ScRuZn2 (Fm-3m)

ScRuZn2 was built from ScRuGa2 (Fm-3m) by replacing Ga by Zn.

Structure relaxed by r2SCAN in our DFT code. Relaxed separately: PBE (VASP) and the machine-learned potential SevenNet-0.

Computing times, on virtual CPUs of a shared Intel Xeon (Granite Rapids) server
Method | k-points | One run
r2SCAN (our DFT code) | 11×11×11 | 37 s on 1 CPU
r2SCAN (GPAW) | 11×11×11 | not given
PBE (VASP) | 11×11×11 | not given
r2SCAN+SOC (our DFT code) | 11×11×11 | 2.2 min on 2 CPUs
SevenNet-0 | n/a | under 1 s on 1 CPU
One run is the wall time to compute the 4-atom cell from scratch, at fixed geometry with those k-points, plus any analysis of its bands, orbitals and charges, which differs between methods.

A machine-learned potential finds that this structure, once disturbed, distorts and gains at least 153 meV per atom. The density of states is a broadened average over interpolated bands, and can be 20% or more from the value at the Fermi level itself. The Fermi velocity is from interpolated bands, which at times puts it 10 to 20% too low.

data_ScRuZn2
_symmetry_space_group_name_H-M 'Fm-3m'
_symmetry_Int_Tables_number 225
_cell_length_a 6.229
_cell_length_b 6.229
_cell_length_c 6.229
_cell_angle_alpha 90
_cell_angle_beta 90
_cell_angle_gamma 90
loop_
_atom_site_label
_atom_site_fract_x
_atom_site_fract_y
_atom_site_fract_z
Sc1 0 0 0
Zn1 0.25 0.25 0.25
Ru1 0 0 0.5

At 0 K, PBE finds no imaginary vibration at the zone centre, though SevenNet-0 finds it unstable, with imaginary vibration at the zone centre (down to 34i cm⁻¹).

Formation energy (eV/atom): r2SCAN gives −0.278, PBE gives −0.229, SevenNet-0 gives −0.307
Volume per atom (Å³): r2SCAN gives 15.11, PBE gives 15.57, SevenNet-0 gives 15.66
Density of states at E_F (states/eV per atom): r2SCAN gives 0.98, PBE gives 1.09
Highest phonon at Γ (cm⁻¹): PBE gives 249, SevenNet-0 gives 196
Mean Fermi velocity (10⁵ m/s): r2SCAN gives 3.7, PBE gives 3.3

It has no band gap in r2SCAN, and the states at the Fermi level are mainly Sc d and Ru d.